Relaxed structures: SnSi4Ge5

The amount of B in SnSi4Ge5 was varied, by putting it in place of one Si atom in cells of 30 and 10 atoms. In each cell the atoms and the lattice relaxed.

B substituting for Si in SnSi4Ge5 (I-4), 8.33% B, relaxed in LDA (GPAW):
30
Lattice="-0.0091 8.804 -0.0019 8.7943 -0.0091 0.0028 4.3899 4.3993 -8.3051" pbc="T T T"
Si 9.667 6.118 -8.301
Ge 10.675 7.877 -7.046
Ge 6.939 9.718 -7.032
Ge 8.758 4.379 -6.935
Ge 5.319 6.27 -6.792
Ge 12.224 11.372 -6.792
Si 5.261 10.522 -5.55
Si 10.49 3.56 -5.491
Si 7.096 5.324 -5.495
Si 3.467 7.034 -5.492
Sn 8.788 8.752 -5.51
Ge 6.238 3.476 -4.269
Ge 4.418 8.777 -4.151
Ge 2.331 5.423 -4.106
Ge 9.72 10.649 -4.037
Ge 8.052 6.848 -3.905
Si 7.928 2.739 -2.755
Sn 4.326 4.402 -2.789
B 9.657 6.114 -2.77
Si 6.191 7.899 -2.78
Si 2.644 9.601 -2.75
Ge 1.749 7.663 -1.645
Ge 6.963 0.955 -1.487
Ge 8.88 4.592 -1.527
Ge 3.43 2.503 -1.266
Ge 5.332 6.255 -1.279
Si 3.462 7.071 -0.061
Si 1.668 3.545 -0.034
Si 7.118 5.298 -0.03
Sn 0.052 8.785 -0.03

B substituting for Si in SnSi4Ge5 (I-4), 25% B, relaxed in LDA (GPAW):
10
Lattice="-0.0014 -0.0012 -5.4826 -4.2794 -4.2779 2.7392 -4.3135 4.313 2.7411" pbc="T T T"
Si -2.589 -0.803 -2.765
Ge -1.986 1.007 -1.314
Ge -3.377 -2.463 -1.245
Ge -5.057 2.414 -1.106
Si -5.221 -1.642 0.01
B -3.449 1.694 -0.005
Ge -4.208 0.179 1.217
Sn -4.321 4.263 2.709
Si -5.924 0.87 2.759
Ge -6.856 -1.053 3.841
